Relaxed structures: ScIn6GaN8

One point defect at a time was put into ScIn6GaN8: N vacancy (site 3 of 4); N vacancy (site 4 of 4); N interstitial. The perfect cell has 32 atoms. Its lattice was held, and the atoms relaxed.

ScIn6GaN8 (C2/m), relaxed in r2SCAN:
{"group": "C2/m", "cell": {"a": 21.274, "b": 3.242, "c": 5.628, "beta": 95.26}, "sites": [["Ga", "2a", 0, 0, 0], ["In", "4i", 0.1214, 0.5, 0.8725], ["In", "4i", 0.1228, 0, 0.3712], ["In", "4i", 0.2497, 0, 0.7503], ["N", "4i", 0.0563, 0.5, 0.1729], ["N", "4i", 0.0585, 0, 0.6852], ["N", "4i", 0.1859, 0.5, 0.5603], ["N", "4i", 0.1862, 0, 0.0634], ["Sc", "2d", 0, 0.5, 0.5]]}

ScIn6GaN8 (C2/m), relaxed in PBEsol:
{"group": "C2/m", "cell": {"a": 21.219, "b": 3.236, "c": 5.619, "beta": 95.27}, "sites": [["Ga", "2a", 0, 0, 0], ["In", "4i", 0.1211, 0.5, 0.8721], ["In", "4i", 0.1227, 0, 0.3713], ["In", "4i", 0.2498, 0, 0.7503], ["N", "4i", 0.0559, 0.5, 0.1721], ["N", "4i", 0.0582, 0, 0.6833], ["N", "4i", 0.1858, 0.5, 0.5609], ["N", "4i", 0.1861, 0, 0.0639], ["Sc", "2d", 0, 0.5, 0.5]]}

A neutral N vacancy (site 3 of 4) in ScIn6GaN8 (C2/m), 32-atom cell, relaxed in r2SCAN:
31
Lattice="0 6.4849 0 0.5061 3.2424 -5.6048 -10.6368 -1.6212 0.0194" pbc="T T T"
Ga -10.123 4.862 -5.57
N -6.18 4.868 -5.271
N -6.213 8.103 -5.251
In -2.143 4.861 -4.901
In -2.141 8.107 -4.903
N -9.002 3.292 -4.569
N -9.017 6.455 -4.573
In -4.933 3.239 -4.199
In -4.934 6.487 -4.215
N -0.894 6.487 -3.826
In -7.723 1.62 -3.511
In -7.679 4.865 -3.516
N -3.712 1.591 -3.156
N -3.71 4.89 -3.157
Sc -10.362 3.298 -2.727
Sc -10.363 6.431 -2.725
N -6.476 3.244 -2.446
N -6.492 6.482 -2.439
In -2.349 3.243 -2.166
In -2.451 6.483 -2.081
N -9.285 1.624 -1.758
N -9.289 4.864 -1.693
In -5.187 1.629 -1.402
In -5.192 4.854 -1.398
N -1.107 1.601 -0.951
N -1.107 4.879 -0.957
In -7.975 0.01 -0.685
In -7.981 3.233 -0.685
N -3.887 3.245 -0.379
N -3.931 -0.007 -0.341
Ga 0.002 6.479 -0.065

A neutral N vacancy (site 3 of 4) in ScIn6GaN8 (C2/m), 32-atom cell, relaxed in PBEsol:
31
Lattice="0 6.4719 0 0.5054 3.236 -5.5964 -10.6095 -1.618 0.0205" pbc="T T T"
Ga 0.503 6.475 -5.591
N -6.182 4.86 -5.255
N -6.196 8.087 -5.246
In -2.133 4.851 -4.89
In -2.134 8.086 -4.894
N -9.013 3.236 -4.565
N -9.026 6.472 -4.573
In -4.921 3.232 -4.19
In -4.922 6.475 -4.203
N -0.872 6.476 -3.822
In -7.703 1.617 -3.501
In -7.663 4.857 -3.51
N -3.692 1.592 -3.148
N -3.697 4.879 -3.146
Sc -10.326 3.3 -2.721
Sc -10.326 6.41 -2.718
N -6.464 3.239 -2.442
N -6.477 6.474 -2.433
In -2.348 3.237 -2.166
In -2.437 6.47 -2.073
N -9.282 1.62 -1.742
N -9.256 4.855 -1.715
In -5.171 1.625 -1.397
In -5.179 4.845 -1.392
N -1.095 1.589 -0.951
N -1.097 4.886 -0.952
In -7.955 0.013 -0.682
In -7.961 3.224 -0.683
N -3.865 3.23 -0.376
N -3.926 -0.008 -0.335
Ga -10.571 4.853 -0.056

A neutral N vacancy (site 4 of 4) in ScIn6GaN8 (C2/m), 32-atom cell, relaxed in r2SCAN:
31
Lattice="0 6.4849 0 0.5061 3.2424 -5.6048 -10.6368 -1.6212 0.0194" pbc="T T T"
N -6.194 4.863 -5.251
N -6.196 8.104 -5.246
In -2.135 4.865 -4.89
In -2.109 8.107 -4.912
N -8.993 3.242 -4.582
N -9.016 6.48 -4.606
In -4.946 3.241 -4.193
In -4.948 6.484 -4.194
N -0.884 3.239 -3.874
N -0.884 6.488 -3.869
In -7.717 1.622 -3.507
In -7.721 4.862 -3.511
N -3.681 4.864 -3.14
Sc 0.25 4.863 -2.796
Sc -10.379 6.485 -2.784
N -6.454 3.244 -2.443
N -6.462 6.483 -2.448
In -2.419 3.227 -2.085
In -2.418 6.501 -2.086
N -9.247 1.62 -1.726
N -9.251 4.865 -1.716
In -5.203 1.622 -1.387
In -5.198 4.864 -1.386
N -1.108 1.628 -0.966
N -1.128 4.862 -1.008
In -8 0.003 -0.688
In -7.999 3.239 -0.693
N -3.935 -0.004 -0.322
N -3.933 3.25 -0.316
Ga -10.629 1.625 0.009
Ga -10.627 4.861 0.009

A neutral N vacancy (site 4 of 4) in ScIn6GaN8 (C2/m), 32-atom cell, relaxed in PBEsol:
31
Lattice="0 6.4719 0 0.5054 3.236 -5.5964 -10.6095 -1.618 0.0205" pbc="T T T"
N -6.179 4.857 -5.243
N -6.179 8.093 -5.238
In -2.123 4.854 -4.881
In -2.099 8.089 -4.902
N -8.981 3.244 -4.578
N -8.997 6.476 -4.598
In -4.933 3.236 -4.187
In -4.934 6.474 -4.185
N -0.875 3.232 -3.861
N -0.874 6.477 -3.859
In -7.701 1.62 -3.502
In -7.703 4.854 -3.506
N -3.668 4.854 -3.135
Sc 0.247 4.853 -2.789
Sc -10.349 6.471 -2.779
N -6.436 3.234 -2.438
N -6.444 6.471 -2.442
In -2.411 3.219 -2.083
In -2.409 6.486 -2.083
N -9.234 1.617 -1.726
N -9.232 4.855 -1.721
In -5.187 1.618 -1.383
In -5.184 4.854 -1.382
N -1.103 1.611 -0.969
N -1.12 4.849 -1.005
In -7.985 0.005 -0.688
In -7.983 3.233 -0.692
N -3.922 -0.006 -0.32
N -3.92 3.24 -0.313
Ga -10.601 1.621 0.011
Ga -10.601 4.85 0.011

A neutral N interstitial in ScIn6GaN8 (C2/m), 32-atom cell, spin-polarized, relaxed in r2SCAN:
33
Lattice="0 6.4849 0 0.5061 3.2424 -5.6048 -10.6368 -1.6212 0.0194" pbc="T T T"
Ga 0.461 6.594 -5.415
Ga -10.049 1.568 -5.194
N -6.214 4.822 -5.229
N -6.181 8.064 -5.221
In -2.118 8.078 -4.877
In -2.186 4.857 -4.807
N -8.947 3.16 -4.572
N -9.019 6.444 -4.639
In -4.921 3.191 -4.19
In -4.936 6.454 -4.183
N -0.876 3.221 -3.846
N -0.868 6.447 -3.834
In -7.626 1.603 -3.459
In -7.635 4.791 -3.514
N -3.594 1.57 -3.095
N -3.696 4.818 -3.121
Sc -10.306 6.417 -2.736
Sc -10.381 3.214 -2.64
N -6.357 3.19 -2.43
N -6.385 6.454 -2.437
In -2.469 3.244 -2.087
In -2.456 6.351 -2.086
N -9.051 4.805 -1.88
N -9.138 1.567 -1.811
In -5.164 1.579 -1.365
In -5.207 4.825 -1.359
N -0.833 0.815 -1.038
N -1.169 4.723 -1.013
N -1.068 2.106 -0.889
In -8.005 -0.048 -0.693
In -7.962 3.198 -0.711
N -3.905 -0.006 -0.296
N -3.958 3.204 -0.286

A neutral N interstitial in ScIn6GaN8 (C2/m), 32-atom cell, spin-polarized, relaxed in PBEsol:
33
Lattice="0 6.4719 0 0.5054 3.236 -5.5964 -10.6095 -1.618 0.0205" pbc="T T T"
Ga -10.062 1.495 -5.305
Ga -10.094 4.883 -5.343
N -6.191 4.809 -5.22
N -6.19 8.054 -5.204
In -2.105 8.054 -4.851
In -2.192 4.851 -4.776
N -8.966 3.164 -4.601
N -8.97 6.42 -4.632
In -4.907 3.18 -4.18
In -4.929 6.451 -4.172
N -0.855 3.199 -3.835
N -0.851 6.432 -3.795
In -7.626 1.591 -3.466
In -7.594 4.77 -3.504
N -3.586 1.579 -3.083
N -3.673 4.814 -3.102
Sc -10.242 6.409 -2.785
Sc -10.335 3.195 -2.676
N -6.345 3.171 -2.427
N -6.361 6.435 -2.425
In -2.461 3.258 -2.072
In -2.447 6.361 -2.073
N -9.025 4.771 -1.887
N -9.128 1.546 -1.81
In -5.147 1.579 -1.358
In -5.197 4.822 -1.346
N -0.806 0.904 -1.131
N -1.096 4.768 -0.969
N -1.199 2.111 -0.763
In -7.992 -0.063 -0.698
In -7.942 3.176 -0.716
N -3.89 0.004 -0.284
N -3.972 3.244 -0.281
